Relaxed structures: RbBH4

Films of RbBH4 with (001) faces were cut to different thicknesses. Each has the bulk's composition, and bare surfaces. Indices refer to the conventional cell of the ordered crystal (F-43m). The in-plane lattice was held at the bulk's, and all atoms relaxed.

RbBH4 (F-43m), relaxed in PBE (doubtful):
{"group": "F-43m", "cell": {"a": 7.035}, "sites": [["B", "4b", 0, 0, 0.5], ["H", "16e", 0.101, 0.101, 0.601], ["Rb", "4a", 0, 0, 0]]}

The (001) surface of RbBH4 (F-43m), 7.0 Å film, relaxed in PBE:
12
Lattice="4.9742 0 0 0 4.9742 0 0 0 17.898" pbc="T T F"
H 0 1.003 6.473
H 0 3.971 6.473
B 0 0 7.186
Rb 2.487 2.487 7.242
H 1.004 0 7.905
H 3.97 0 7.905
H 2.487 1.483 9.993
H 2.487 3.491 9.993
Rb 0 0 10.656
B 2.487 2.487 10.712
H 1.484 2.487 11.425
H 3.49 2.487 11.425

The (001) surface of RbBH4 (F-43m), 10.4 Å film, relaxed in PBE:
18
Lattice="4.9742 0 0 0 4.9742 0 0 0 21.3753" pbc="T T F"
H 0 1.003 6.458
H 0 3.971 6.458
B 0 0 7.172
Rb 2.487 2.487 7.214
H 1.004 0 7.891
H 3.97 0 7.891
H 2.487 1.481 9.978
H 2.487 3.493 9.978
Rb 0 0 10.688
B 2.487 2.487 10.688
H 1.481 2.487 11.397
H 3.493 2.487 11.397
H 0 1.004 13.484
H 0 3.97 13.484
B 0 0 14.203
Rb 2.487 2.487 14.162
H 1.003 0 14.918
H 3.971 0 14.918

The (001) surface of RbBH4 (F-43m), 13.9 Å film, relaxed in PBE:
24
Lattice="4.9742 0 0 0 4.9742 0 0 0 24.8526" pbc="T T F"
H 0 1.003 6.437
H 0 3.971 6.437
B 0 0 7.151
Rb 2.487 2.487 7.196
H 1.004 0 7.87
H 3.97 0 7.87
H 2.487 1.482 9.961
H 2.487 3.493 9.961
Rb 0 0 10.661
B 2.487 2.487 10.671
H 1.482 2.487 11.381
H 3.493 2.487 11.381
H 0 1.005 13.471
H 0 3.969 13.471
B 0 0 14.181
Rb 2.487 2.487 14.192
H 1.006 0 14.892
H 3.969 0 14.892
H 2.487 1.483 16.983
H 2.487 3.491 16.983
Rb 0 0 17.656
B 2.487 2.487 17.701
H 1.484 2.487 18.416
H 3.49 2.487 18.416

The (001) surface of RbBH4 (F-43m), 17.4 Å film, relaxed in PBE:
30
Lattice="4.9742 0 0 0 4.9742 0 0 0 28.3298" pbc="T T F"
H 0 1.003 6.421
H 0 3.971 6.421
B 0 0 7.136
Rb 2.487 2.487 7.179
H 1.004 0 7.854
H 3.97 0 7.854
H 2.487 1.482 9.942
H 2.487 3.493 9.942
Rb 0 0 10.645
B 2.487 2.487 10.653
H 1.482 2.487 11.363
H 3.493 2.487 11.363
H 0 1.005 13.454
H 0 3.969 13.454
B 0 0 14.165
Rb 2.487 2.487 14.165
H 1.005 0 14.876
H 3.969 0 14.876
H 2.487 1.482 16.967
H 2.487 3.493 16.967
Rb 0 0 17.685
B 2.487 2.487 17.677
H 1.482 2.487 18.387
H 3.493 2.487 18.387
H 0 1.004 20.476
H 0 3.97 20.476
B 0 0 21.194
Rb 2.487 2.487 21.15
H 1.003 0 21.909
H 3.971 0 21.909
